Relaxed structures: SnSiGe2

Biaxial strain was applied to SnSiGe2 in the (0001) plane. Positive strain is tensile. Indices refer to the conventional cell of the ordered crystal (P3m1). On the cubic axes of the simpler crystal in which Si and Sn aren't told apart, (0001) is of the type {111}. The atoms and the rest of the lattice relaxed, so that the only stress is the imposed one.

SnSiGe2 (P3m1), relaxed in LDA (VASP):
{"group": "P3m1", "cell": {"a": 4.108, "c": 20.131}, "sites": [["Ge", "1a", 0, 0, 0.3897], ["Ge", "1a", 0, 0, 0.8776], ["Ge", "1b", "1/3", "2/3", 0.2112], ["Ge", "1b", "1/3", "2/3", 0.6982], ["Ge", "1c", "2/3", "1/3", 0.0312], ["Ge", "1c", "2/3", "1/3", 0.5436], ["Si", "1a", 0, 0, 0.508], ["Si", "1a", 0, 0, 0.9959], ["Si", "1c", "2/3", "1/3", 0.6629], ["Sn", "1b", "1/3", "2/3", 0.3408], ["Sn", "1b", "1/3", "2/3", 0.8288], ["Sn", "1c", "2/3", "1/3", 0.1621]]}

SnSiGe2 (P3m1), -1.6% biaxial strain in the (0001) plane, relaxed in PBE (GPAW):
{"group": "P3m1", "cell": {"a": 4.114, "c": 20.627}, "sites": [["Ge", "1a", 0, 0, 0.3906], ["Ge", "1a", 0, 0, 0.878], ["Ge", "1b", "1/3", "2/3", 0.2119], ["Ge", "1b", "1/3", "2/3", 0.6984], ["Ge", "1c", "2/3", "1/3", 0.0316], ["Ge", "1c", "2/3", "1/3", 0.5441], ["Si", "1a", 0, 0, 0.5077], ["Si", "1a", 0, 0, 0.9951], ["Si", "1c", "2/3", "1/3", 0.6623], ["Sn", "1b", "1/3", "2/3", 0.3405], ["Sn", "1b", "1/3", "2/3", 0.8281], ["Sn", "1c", "2/3", "1/3", 0.1616]]}

SnSiGe2 (P3m1), -1.6% biaxial strain in the (0001) plane, relaxed in LDA (VASP):
{"group": "P3m1", "cell": {"a": 4.042, "c": 20.28}, "sites": [["Ge", "1a", 0, 0, 0.3906], ["Ge", "1a", 0, 0, 0.8783], ["Ge", "1b", "1/3", "2/3", 0.2119], ["Ge", "1b", "1/3", "2/3", 0.6985], ["Ge", "1c", "2/3", "1/3", 0.0315], ["Ge", "1c", "2/3", "1/3", 0.5441], ["Si", "1a", 0, 0, 0.5078], ["Si", "1a", 0, 0, 0.9955], ["Si", "1c", "2/3", "1/3", 0.6624], ["Sn", "1b", "1/3", "2/3", 0.3402], ["Sn", "1b", "1/3", "2/3", 0.828], ["Sn", "1c", "2/3", "1/3", 0.1612]]}

SnSiGe2 (P3m1), -0.8% biaxial strain in the (0001) plane, relaxed in PBE (GPAW):
{"group": "P3m1", "cell": {"a": 4.148, "c": 20.559}, "sites": [["Ge", "1a", 0, 0, 0.3902], ["Ge", "1a", 0, 0, 0.8777], ["Ge", "1b", "1/3", "2/3", 0.2116], ["Ge", "1b", "1/3", "2/3", 0.6983], ["Ge", "1c", "2/3", "1/3", 0.0315], ["Ge", "1c", "2/3", "1/3", 0.5439], ["Si", "1a", 0, 0, 0.5078], ["Si", "1a", 0, 0, 0.9953], ["Si", "1c", "2/3", "1/3", 0.6625], ["Sn", "1b", "1/3", "2/3", 0.3408], ["Sn", "1b", "1/3", "2/3", 0.8285], ["Sn", "1c", "2/3", "1/3", 0.162]]}

SnSiGe2 (P3m1), -0.8% biaxial strain in the (0001) plane, relaxed in LDA (VASP):
{"group": "P3m1", "cell": {"a": 4.075, "c": 20.204}, "sites": [["Ge", "1a", 0, 0, 0.3902], ["Ge", "1a", 0, 0, 0.878], ["Ge", "1b", "1/3", "2/3", 0.2116], ["Ge", "1b", "1/3", "2/3", 0.6983], ["Ge", "1c", "2/3", "1/3", 0.0313], ["Ge", "1c", "2/3", "1/3", 0.5438], ["Si", "1a", 0, 0, 0.5079], ["Si", "1a", 0, 0, 0.9957], ["Si", "1c", "2/3", "1/3", 0.6626], ["Sn", "1b", "1/3", "2/3", 0.3405], ["Sn", "1b", "1/3", "2/3", 0.8284], ["Sn", "1c", "2/3", "1/3", 0.1616]]}

SnSiGe2 (P3m1), +0.8% biaxial strain in the (0001) plane, relaxed in PBE (GPAW):
{"group": "P3m1", "cell": {"a": 4.214, "c": 20.42}, "sites": [["Ge", "1a", 0, 0, 0.3893], ["Ge", "1a", 0, 0, 0.8771], ["Ge", "1b", "1/3", "2/3", 0.2109], ["Ge", "1b", "1/3", "2/3", 0.698], ["Ge", "1c", "2/3", "1/3", 0.0309], ["Ge", "1c", "2/3", "1/3", 0.5435], ["Si", "1a", 0, 0, 0.508], ["Si", "1a", 0, 0, 0.9958], ["Si", "1c", "2/3", "1/3", 0.663], ["Sn", "1b", "1/3", "2/3", 0.3413], ["Sn", "1b", "1/3", "2/3", 0.8294], ["Sn", "1c", "2/3", "1/3", 0.1626]]}

SnSiGe2 (P3m1), +0.8% biaxial strain in the (0001) plane, relaxed in LDA (VASP):
{"group": "P3m1", "cell": {"a": 4.141, "c": 20.061}, "sites": [["Ge", "1a", 0, 0, 0.3893], ["Ge", "1a", 0, 0, 0.8773], ["Ge", "1b", "1/3", "2/3", 0.2109], ["Ge", "1b", "1/3", "2/3", 0.698], ["Ge", "1c", "2/3", "1/3", 0.0311], ["Ge", "1c", "2/3", "1/3", 0.5434], ["Si", "1a", 0, 0, 0.5081], ["Si", "1a", 0, 0, 0.9961], ["Si", "1c", "2/3", "1/3", 0.6631], ["Sn", "1b", "1/3", "2/3", 0.3411], ["Sn", "1b", "1/3", "2/3", 0.8293], ["Sn", "1c", "2/3", "1/3", 0.1625]]}

SnSiGe2 (P3m1), +1.6% biaxial strain in the (0001) plane, relaxed in PBE (GPAW):
{"group": "P3m1", "cell": {"a": 4.248, "c": 20.35}, "sites": [["Ge", "1a", 0, 0, 0.3889], ["Ge", "1a", 0, 0, 0.8769], ["Ge", "1b", "1/3", "2/3", 0.2105], ["Ge", "1b", "1/3", "2/3", 0.6978], ["Ge", "1c", "2/3", "1/3", 0.0308], ["Ge", "1c", "2/3", "1/3", 0.5432], ["Si", "1a", 0, 0, 0.5082], ["Si", "1a", 0, 0, 0.9961], ["Si", "1c", "2/3", "1/3", 0.6632], ["Sn", "1b", "1/3", "2/3", 0.3416], ["Sn", "1b", "1/3", "2/3", 0.8298], ["Sn", "1c", "2/3", "1/3", 0.163]]}

SnSiGe2 (P3m1), +1.6% biaxial strain in the (0001) plane, relaxed in LDA (VASP):
{"group": "P3m1", "cell": {"a": 4.174, "c": 19.973}, "sites": [["Ge", "1a", 0, 0, 0.3889], ["Ge", "1a", 0, 0, 0.8769], ["Ge", "1b", "1/3", "2/3", 0.2105], ["Ge", "1b", "1/3", "2/3", 0.6976], ["Ge", "1c", "2/3", "1/3", 0.0307], ["Ge", "1c", "2/3", "1/3", 0.5431], ["Si", "1a", 0, 0, 0.5084], ["Si", "1a", 0, 0, 0.9964], ["Si", "1c", "2/3", "1/3", 0.6635], ["Sn", "1b", "1/3", "2/3", 0.3415], ["Sn", "1b", "1/3", "2/3", 0.8297], ["Sn", "1c", "2/3", "1/3", 0.1629]]}

SnSiGe2 (P3m1), +1.6% biaxial strain in the (0001) plane, other dimensions held, relaxed in PBE (GPAW):
{"group": "P3m1", "cell": {"a": 4.248, "c": 20.497}, "sites": [["Ge", "1a", 0, 0, 0.3891], ["Ge", "1a", 0, 0, 0.8771], ["Ge", "1b", "1/3", "2/3", 0.2107], ["Ge", "1b", "1/3", "2/3", 0.698], ["Ge", "1c", "2/3", "1/3", 0.0309], ["Ge", "1c", "2/3", "1/3", 0.5434], ["Si", "1a", 0, 0, 0.508], ["Si", "1a", 0, 0, 0.9959], ["Si", "1c", "2/3", "1/3", 0.663], ["Sn", "1b", "1/3", "2/3", 0.3415], ["Sn", "1b", "1/3", "2/3", 0.8297], ["Sn", "1c", "2/3", "1/3", 0.1629]]}

SnSiGe2 (P3m1), +1.6% biaxial strain in the (0001) plane, other dimensions held, relaxed in LDA (VASP):
{"group": "P3m1", "cell": {"a": 4.174, "c": 20.13}, "sites": [["Ge", "1a", 0, 0, 0.3891], ["Ge", "1a", 0, 0, 0.8771], ["Ge", "1b", "1/3", "2/3", 0.2107], ["Ge", "1b", "1/3", "2/3", 0.6979], ["Ge", "1c", "2/3", "1/3", 0.0308], ["Ge", "1c", "2/3", "1/3", 0.5433], ["Si", "1a", 0, 0, 0.5082], ["Si", "1a", 0, 0, 0.9961], ["Si", "1c", "2/3", "1/3", 0.6633], ["Sn", "1b", "1/3", "2/3", 0.3413], ["Sn", "1b", "1/3", "2/3", 0.8295], ["Sn", "1c", "2/3", "1/3", 0.1627]]}
